Magnetic moments of KNi4Ga2 (I4/mcm)

The starting structure is that of KAu4Sn2 (I-4c2), with Au replaced by Ni, and Sn replaced by Ga.

VASP relaxed the atoms and the lattice in PBE, with PBE PAW potentials (K_sv, Ni_pv, Ga_d), a 520 eV cutoff, Gaussian smearing of 0.1 eV and 5×5×5 k-points along the computed cell's own vectors. The spins are collinear and spin–orbit coupling is left out, so no moment has an orbital part. An atom's moment is the part within a sphere round it, so the atoms' moments needn't add up to the cell's.

Computing times, on virtual CPUs of a shared Intel Xeon server
Method | k-points | Work | Runs | Total CPU time
PBE (VASP) | 5×5×5 | 1 cell of 14 atoms, relaxed | 5 | 5.6 h
A total includes any relaxation, mostly from another method's geometry, and further runs for band edges, spin states, other properties or references, whose cells and meshes can differ.

The PBE formation energy is against the pure elements, each relaxed by the same method, and has no fitted corrections. In a test on known compounds, such values lay typically 0.05 eV per atom from measured enthalpies, and over 0.18 in one case of ten. It doesn't show whether the crystal is stable against other compounds.

Net spin moment of the 14-atom cell: PBE gives 0.00 μB
Formation energy: PBE gives −0.078 eV/atom
Volume: PBE gives 15.39 Å³ per atom

In PBE the state given has no atom with a moment of 0.1 μB or more, and no gap or one of under 0.1 eV. Its spins started with sizes of 1.5 μB on Ni. The crystal was first relaxed from a start with parallel spins, and two other patterns of signs were then tried at that geometry. Both ended with much the same moments as the first. An order that wasn't tried may lie lower. The relaxation kept the symmetry of the atoms and their starting spins. Any distortions of under 0.02 Å were then averaged out. The crystal started in the space group I-4c2 and ended in I4/mcm.

The crystal is tetragonal (I4/mcm). Its 14-atom cell in fractional coordinates:
a, b, c = 6.544, 6.544, 6.544 Å; α, β, γ = 108.27°, 108.27°, 111.89°
K 0 0.5 0.5
K 0.5 0 0.5
Ni 0.5471 0.5471 0.2714
Ni 0.2757 0.2757 0.7286
Ni 0.7243 0.4529 0
Ni 0.4529 0.7243 0
Ni 0.7757 0.0471 0
Ni 0.9529 0.9529 0.7286
Ni 0.2243 0.2243 0.2714
Ni 0.0471 0.7757 0
Ga 0.5909 0.5909 0.6817
Ga 0.0909 0.4091 0
Ga 0.9091 0.9091 0.3183
Ga 0.4091 0.0909 0

Spin moments in μB, in the same order of atoms:
PBE: 0.00 0.00 0.00 0.00 0.00 0.00 0.00 0.00 0.00 0.00 0.00 0.00 0.00 0.00